Relaxed structures: KNaLi2Se2

In KNaLi2Se2, every Li atom was replaced by Rb or Cs. Each began in the structure of KNaLi2Se2, and the atoms and the lattice relaxed within its symmetry.

KNaLi2Se2 (P4mm), relaxed in HSE06 (VASP):
{"group": "P4mm", "cell": {"a": 4.349, "c": 7.142}, "sites": [["K", "1a", 0, 0, 0.9987], ["Li", "2c", 0, 0.5, 0.6496], ["Na", "1b", 0.5, 0.5, 0.3277], ["Se", "1a", 0, 0, 0.4453], ["Se", "1b", 0.5, 0.5, 0.8466]]}

KNaLi2Se2 (P4mm), relaxed in PBEsol (GPAW):
{"group": "P4mm", "cell": {"a": 4.331, "c": 7.055}, "sites": [["K", "1a", 0, 0, 0.9991], ["Li", "2c", 0, 0.5, 0.6506], ["Na", "1b", 0.5, 0.5, 0.3172], ["Se", "1a", 0, 0, 0.4448], ["Se", "1b", 0.5, 0.5, 0.8551]]}

KNaLi2Se2 (P4mm), relaxed in r2SCAN (VASP):
{"group": "P4mm", "cell": {"a": 4.357, "c": 7.071}, "sites": [["K", "1a", 0, 0, 0.9987], ["Li", "2c", 0, 0.5, 0.6508], ["Na", "1b", 0.5, 0.5, 0.3175], ["Se", "1a", 0, 0, 0.4468], ["Se", "1b", 0.5, 0.5, 0.8529]]}

KNaLi2Se2 (P4mm), relaxed in r2SCAN+D3(BJ) (VASP):
{"group": "P4mm", "cell": {"a": 4.323, "c": 6.973}, "sites": [["K", "1a", 0, 0, 0.9985], ["Li", "2c", 0, 0.5, 0.6509], ["Na", "1b", 0.5, 0.5, 0.315], ["Se", "1a", 0, 0, 0.4464], ["Se", "1b", 0.5, 0.5, 0.8558]]}

KNaLi2Se2 (P4mm), relaxed in LDA (SIESTA):
{"group": "P4mm", "cell": {"a": 4.273, "c": 6.902}, "sites": [["K", "1a", 0, 0, 0.9969], ["Li", "2c", 0, 0.5, 0.6501], ["Na", "1b", 0.5, 0.5, 0.319], ["Se", "1a", 0, 0, 0.445], ["Se", "1b", 0.5, 0.5, 0.8564]]}

KNaRb2Se2 (P4mm), unstable to distortion according to a learned potential, relaxed in PBEsol (GPAW):
{"group": "P4mm", "cell": {"a": 5.011, "c": 8.401}, "sites": [["K", "1a", 0, 0, 0.0336], ["Na", "1b", 0.5, 0.5, 0.2551], ["Rb", "2c", 0, 0.5, 0.6545], ["Se", "1a", 0, 0, 0.4004], ["Se", "1b", 0.5, 0.5, 0.9194]]}

KNaRb2Se2 (P4mm), unstable to distortion according to a learned potential, relaxed in r2SCAN (VASP):
{"group": "P4mm", "cell": {"a": 5.06, "c": 8.497}, "sites": [["K", "1a", 0, 0, 0.033], ["Na", "1b", 0.5, 0.5, 0.2544], ["Rb", "2c", 0, 0.5, 0.6546], ["Se", "1a", 0, 0, 0.3997], ["Se", "1b", 0.5, 0.5, 0.9211]]}

KNaCs2Se2 (P4mm), unstable to distortion according to a learned potential, relaxed in PBEsol (GPAW):
{"group": "P4mm", "cell": {"a": 5.17, "c": 8.631}, "sites": [["Cs", "2c", 0, 0.5, 0.6548], ["K", "1a", 0, 0, 0.0385], ["Na", "1b", 0.5, 0.5, 0.2486], ["Se", "1a", 0, 0, 0.3945], ["Se", "1b", 0.5, 0.5, 0.9262]]}

KNaCs2Se2 (P4mm), unstable to distortion according to a learned potential, relaxed in r2SCAN (VASP):
{"group": "P4mm", "cell": {"a": 5.27, "c": 8.754}, "sites": [["Cs", "2c", 0, 0.5, 0.655], ["K", "1a", 0, 0, 0.0397], ["Na", "1b", 0.5, 0.5, 0.2453], ["Se", "1a", 0, 0, 0.3944], ["Se", "1b", 0.5, 0.5, 0.928]]}

KNaCs2Se2 (P4mm), unstable to distortion according to a learned potential, relaxed in r2SCAN+D3(BJ) (VASP):
{"group": "P4mm", "cell": {"a": 5.187, "c": 8.714}, "sites": [["Cs", "2c", 0, 0.5, 0.6554], ["K", "1a", 0, 0, 0.0375], ["Na", "1b", 0.5, 0.5, 0.2473], ["Se", "1a", 0, 0, 0.392], ["Se", "1b", 0.5, 0.5, 0.9298]]}

KNaCs2Se2 (P4mm), unstable to distortion according to a learned potential, relaxed in LDA (SIESTA):
{"group": "P4mm", "cell": {"a": 4.992, "c": 8.559}, "sites": [["Cs", "2c", 0, 0.5, 0.655], ["K", "1a", 0, 0, 0.0346], ["Na", "1b", 0.5, 0.5, 0.2537], ["Se", "1a", 0, 0, 0.3895], ["Se", "1b", 0.5, 0.5, 0.9296]]}
